Relaxed structures: VNi2Al

In VNi2Al, one Ni atom in 16 was replaced by Cu or Pd. All runs used one cell of 32 atoms, in which the atoms and the lattice relaxed.

VNi2Al (P4/mmm), relaxed in HSE06:
{"group": "P4/mmm", "cell": {"a": 2.637, "c": 6.689}, "sites": [["Al", "1a", 0, 0, 0], ["Ni", "2h", 0.5, 0.5, 0.2349], ["V", "1b", 0, 0, 0.5]]}

VNi2Al (P4/mmm), relaxed in HISS:
{"group": "P4/mmm", "cell": {"a": 2.641, "c": 6.598}, "sites": [["Al", "1a", 0, 0, 0], ["Ni", "2h", 0.5, 0.5, 0.2302], ["V", "1b", 0, 0, 0.5]]}

Cu substituting for Ni in VNi2Al (P4/mmm), 1 in 16, relaxed in r2SCAN:
{"group": "I4mm", "cell": {"a": 7.507, "c": 13.355}, "sites": [["Al", "8d", 0, 0.2494, 0.4999], ["Al", "8d", 0, 0.2513, 0.9991], ["Cu", "2a", 0, 0, 0.121], ["Ni", "2a", 0, 0, 0.3795], ["Ni", "2a", 0, 0, 0.6195], ["Ni", "2a", 0, 0, 0.8803], ["Ni", "4b", 0, 0.5, 0.1193], ["Ni", "4b", 0, 0.5, 0.3807], ["Ni", "8c", 0.2489, 0.2489, 0.6191], ["Ni", "8c", 0.2499, 0.2499, 0.881], ["V", "8d", 0, 0.249, 0.7496], ["V", "8d", 0, 0.2532, 0.2512]]}

Cu substituting for Ni in VNi2Al (P4/mmm), 1 in 16, relaxed in PBEsol:
{"group": "I4mm", "cell": {"a": 7.481, "c": 13.347}, "sites": [["Al", "8d", 0, 0.2493, 0.5], ["Al", "8d", 0, 0.2515, 0.999], ["Cu", "2a", 0, 0, 0.1218], ["Ni", "2a", 0, 0, 0.3782], ["Ni", "2a", 0, 0, 0.6206], ["Ni", "2a", 0, 0, 0.8795], ["Ni", "4b", 0, 0.5, 0.1205], ["Ni", "4b", 0, 0.5, 0.3796], ["Ni", "8c", 0.2491, 0.2491, 0.6203], ["Ni", "8c", 0.2499, 0.2499, 0.8798], ["V", "8d", 0, 0.2488, 0.7496], ["V", "8d", 0, 0.2535, 0.2513]]}

Cu substituting for Ni in VNi2Al (P4/mmm), 1 in 16, relaxed in r2SCAN+rVV10:
{"group": "I4mm", "cell": {"a": 7.486, "c": 13.33}, "sites": [["Al", "8d", 0, 0.2494, 0.4999], ["Al", "8d", 0, 0.2513, 0.9992], ["Cu", "2a", 0, 0, 0.1211], ["Ni", "2a", 0, 0, 0.3794], ["Ni", "2a", 0, 0, 0.6196], ["Ni", "2a", 0, 0, 0.8802], ["Ni", "4b", 0, 0.5, 0.1194], ["Ni", "4b", 0, 0.5, 0.3806], ["Ni", "8c", 0.2489, 0.2489, 0.6192], ["Ni", "8c", 0.2499, 0.2499, 0.8809], ["V", "8d", 0, 0.249, 0.7496], ["V", "8d", 0, 0.2531, 0.2512]]}

Cu substituting for Ni in VNi2Al (P4/mmm), 1 in 16, relaxed in HSE06:
{"group": "I4mm", "cell": {"a": 7.472, "c": 13.412}, "sites": [["Al", "8d", 0, 0.2494, 0.5], ["Al", "8d", 0, 0.2509, 0.9991], ["Cu", "2a", 0, 0, 0.122], ["Ni", "2a", 0, 0, 0.3822], ["Ni", "2a", 0, 0, 0.6176], ["Ni", "2a", 0, 0, 0.8805], ["Ni", "4b", 0, 0.5, 0.1174], ["Ni", "4b", 0, 0.5, 0.3828], ["Ni", "8c", 0.248, 0.248, 0.6168], ["Ni", "8c", 0.2495, 0.2495, 0.8828], ["V", "8d", 0, 0.2495, 0.749], ["V", "8d", 0, 0.2533, 0.2515]]}

Pd substituting for Ni in VNi2Al (P4/mmm), 1 in 16, relaxed in r2SCAN:
{"group": "I4mm", "cell": {"a": 7.513, "c": 13.45}, "sites": [["Al", "8d", 0, 0.2486, 0.4998], ["Al", "8d", 0, 0.2546, 0.9971], ["Ni", "2a", 0, 0, 0.3787], ["Ni", "2a", 0, 0, 0.6197], ["Ni", "2a", 0, 0, 0.8819], ["Ni", "4b", 0, 0.5, 0.1194], ["Ni", "4b", 0, 0.5, 0.3806], ["Ni", "8c", 0.2474, 0.2474, 0.62], ["Ni", "8c", 0.2494, 0.2494, 0.3806], ["Pd", "2a", 0, 0, 0.1172], ["V", "8d", 0, 0.2484, 0.7505], ["V", "8d", 0, 0.2572, 0.2528]]}

Pd substituting for Ni in VNi2Al (P4/mmm), 1 in 16, relaxed in PBEsol:
{"group": "I4mm", "cell": {"a": 7.485, "c": 13.442}, "sites": [["Al", "8d", 0, 0.2485, 0.4998], ["Al", "8d", 0, 0.2547, 0.9971], ["Ni", "2a", 0, 0, 0.3775], ["Ni", "2a", 0, 0, 0.6209], ["Ni", "2a", 0, 0, 0.8811], ["Ni", "4b", 0, 0.5, 0.1206], ["Ni", "4b", 0, 0.5, 0.3794], ["Ni", "8c", 0.2476, 0.2476, 0.6211], ["Ni", "8c", 0.2494, 0.2494, 0.3795], ["Pd", "2a", 0, 0, 0.1179], ["V", "8d", 0, 0.2482, 0.7505], ["V", "8d", 0, 0.2569, 0.2527]]}

Pd substituting for Ni in VNi2Al (P4/mmm), 1 in 16, relaxed in r2SCAN+rVV10:
{"group": "I4mm", "cell": {"a": 7.492, "c": 13.423}, "sites": [["Al", "8d", 0, 0.2486, 0.4998], ["Al", "8d", 0, 0.2547, 0.9971], ["Ni", "2a", 0, 0, 0.3785], ["Ni", "2a", 0, 0, 0.6199], ["Ni", "2a", 0, 0, 0.8819], ["Ni", "4b", 0, 0.5, 0.1195], ["Ni", "4b", 0, 0.5, 0.3805], ["Ni", "8c", 0.2475, 0.2475, 0.6201], ["Ni", "8c", 0.2495, 0.2495, 0.3805], ["Pd", "2a", 0, 0, 0.1173], ["V", "8d", 0, 0.2483, 0.7504], ["V", "8d", 0, 0.2571, 0.2527]]}

Pd substituting for Ni in VNi2Al (P4/mmm), 1 in 16, relaxed in HSE06:
{"group": "I4mm", "cell": {"a": 7.49, "c": 13.456}, "sites": [["Al", "8d", 0, 0.2484, 0.4998], ["Al", "8d", 0, 0.2536, 0.9969], ["Ni", "2a", 0, 0, 0.3806], ["Ni", "2a", 0, 0, 0.6183], ["Ni", "2a", 0, 0, 0.8826], ["Ni", "4b", 0, 0.5, 0.1165], ["Ni", "4b", 0, 0.5, 0.3836], ["Ni", "8c", 0.2476, 0.2476, 0.6177], ["Ni", "8c", 0.2491, 0.2491, 0.3826], ["Pd", "2a", 0, 0, 0.118], ["V", "8d", 0, 0.2503, 0.7505], ["V", "8d", 0, 0.2604, 0.2526]]}

Pd substituting for Ni in VNi2Al (P4/mmm), 1 in 16, relaxed in HISS (doubtful: the cells may differ in a second way, such as a distortion that only some of them made, so their differences needn't come from the stated change):
{"group": "I4mm", "cell": {"a": 7.532, "c": 13.207}, "sites": [["Al", "8d", 0, 0.2461, 0.4994], ["Al", "8d", 0, 0.2502, 0.9975], ["Ni", "2a", 0, 0, 0.378], ["Ni", "2a", 0, 0, 0.6196], ["Ni", "2a", 0, 0, 0.8796], ["Ni", "4b", 0, 0.5, 0.11], ["Ni", "4b", 0, 0.5, 0.3903], ["Ni", "8c", 0.2476, 0.2476, 0.6152], ["Ni", "8c", 0.2498, 0.2498, 0.3846], ["Pd", "2a", 0, 0, 0.1241], ["V", "8d", 0, 0.2592, 0.7503], ["V", "8d", 0, 0.2736, 0.2524]]}
